Relaxed structures: Nb2NiPt

Biaxial strain was applied to Nb2NiPt in the (001) plane. Positive strain is tensile. Indices refer to the conventional cell of the ordered crystal (P2/m). The atoms and the rest of the lattice relaxed, so that the only stress is the imposed one.

Nb2NiPt (P2/m), relaxed in r2SCAN (VASP):
{"group": "P2/m", "cell": {"a": 4.927, "b": 2.759, "c": 8.96, "beta": 90.4}, "sites": [["Nb", "2m", 0.1792, 0, 0.8653], ["Nb", "2m", 0.1975, 0, 0.3877], ["Ni", "2n", 0.3312, 0.5, 0.6257], ["Pt", "2n", 0.3291, 0.5, 0.1279]]}

Nb2NiPt (P2/m), relaxed in PBEsol (VASP):
{"group": "P2/m", "cell": {"a": 4.889, "b": 2.745, "c": 8.894, "beta": 90.46}, "sites": [["Nb", "2m", 0.1775, 0, 0.8658], ["Nb", "2m", 0.196, 0, 0.387], ["Ni", "2n", 0.3305, 0.5, 0.6258], ["Pt", "2n", 0.3303, 0.5, 0.1277]]}

Nb2NiPt (P2/m), -0.75% biaxial strain in the (001) plane, relaxed in r2SCAN (VASP):
{"group": "P2/m", "cell": {"a": 4.889, "b": 2.739, "c": 9.018, "beta": 90.42}, "sites": [["Nb", "2m", 0.1793, 0, 0.8653], ["Nb", "2m", 0.1969, 0, 0.3876], ["Ni", "2n", 0.3303, 0.5, 0.6259], ["Pt", "2n", 0.3286, 0.5, 0.1278]]}

Nb2NiPt (P2/m), -0.75% biaxial strain in the (001) plane, relaxed in PBEsol (VASP):
{"group": "P2/m", "cell": {"a": 4.852, "b": 2.725, "c": 8.949, "beta": 90.48}, "sites": [["Nb", "2m", 0.1772, 0, 0.8659], ["Nb", "2m", 0.1956, 0, 0.3869], ["Ni", "2n", 0.3294, 0.5, 0.626], ["Pt", "2n", 0.3303, 0.5, 0.1277]]}

Nb2NiPt (P2/m), +0.75% biaxial strain in the (001) plane, relaxed in r2SCAN (VASP):
{"group": "P2/m", "cell": {"a": 4.963, "b": 2.78, "c": 8.902, "beta": 90.38}, "sites": [["Nb", "2m", 0.1791, 0, 0.8652], ["Nb", "2m", 0.1982, 0, 0.3879], ["Ni", "2n", 0.3321, 0.5, 0.6255], ["Pt", "2n", 0.3294, 0.5, 0.1279]]}

Nb2NiPt (P2/m), +0.75% biaxial strain in the (001) plane, relaxed in PBEsol (VASP):
{"group": "P2/m", "cell": {"a": 4.925, "b": 2.766, "c": 8.839, "beta": 90.43}, "sites": [["Nb", "2m", 0.1775, 0, 0.8657], ["Nb", "2m", 0.1968, 0, 0.3872], ["Ni", "2n", 0.3315, 0.5, 0.6256], ["Pt", "2n", 0.3305, 0.5, 0.1277]]}

Nb2NiPt (P2/m), +1.5% biaxial strain in the (001) plane, relaxed in r2SCAN (VASP) (doubtful):
{"group": "P2/m", "cell": {"a": 5.0, "b": 2.801, "c": 8.845, "beta": 90.35}, "sites": [["Nb", "2m", 0.1791, 0, 0.8651], ["Nb", "2m", 0.1991, 0, 0.3881], ["Ni", "2n", 0.333, 0.5, 0.6253], ["Pt", "2n", 0.3296, 0.5, 0.128]]}

Nb2NiPt (P2/m), +1.5% biaxial strain in the (001) plane, relaxed in PBEsol (VASP):
{"group": "P2/m", "cell": {"a": 4.962, "b": 2.786, "c": 8.784, "beta": 90.4}, "sites": [["Nb", "2m", 0.1777, 0, 0.8655], ["Nb", "2m", 0.1977, 0, 0.3875], ["Ni", "2n", 0.3325, 0.5, 0.6254], ["Pt", "2n", 0.3305, 0.5, 0.1277]]}

Nb2NiPt (P2/m), +1.5% biaxial strain in the (001) plane, other dimensions held, relaxed in r2SCAN (VASP):
{"group": "P2/m", "cell": {"a": 5.0, "b": 2.801, "c": 8.96, "beta": 90.41}, "sites": [["Nb", "2m", 0.18, 0, 0.8657], ["Nb", "2m", 0.1992, 0, 0.3877], ["Ni", "2n", 0.332, 0.5, 0.6255], ["Pt", "2n", 0.3293, 0.5, 0.1281]]}

Nb2NiPt (P2/m), +1.5% biaxial strain in the (001) plane, other dimensions held, relaxed in PBEsol (VASP):
{"group": "P2/m", "cell": {"a": 4.962, "b": 2.786, "c": 8.894, "beta": 90.47}, "sites": [["Nb", "2m", 0.1784, 0, 0.8661], ["Nb", "2m", 0.1976, 0, 0.387], ["Ni", "2n", 0.3314, 0.5, 0.6256], ["Pt", "2n", 0.3304, 0.5, 0.1279]]}
